Relaxed structures: Mg3HgSTe3

In Mg3HgSTe3, every Mg atom was replaced by Mn, Zn or Pb. Each began in the structure of Mg3HgSTe3, and the atoms and the lattice relaxed within its symmetry.

Mn3HgSTe3 (P3m1), held on the lattice of Mg3HgSTe3, spin-polarized, relaxed in PBEsol (VASP):
{"group": "P3m1", "cell": {"a": 4.453, "c": 14.323}, "sites": [["Hg", "1c", "2/3", "1/3", 0.2405], ["Mn", "1b", "1/3", "2/3", 0.5128], ["Mn", "1b", "1/3", "2/3", 0.974], ["Mn", "1c", "2/3", "1/3", 0.7746], ["S", "1b", "1/3", "2/3", 0.8071], ["Te", "1b", "1/3", "2/3", 0.3216], ["Te", "1c", "2/3", "1/3", 0.0406], ["Te", "1c", "2/3", "1/3", 0.5789]]}
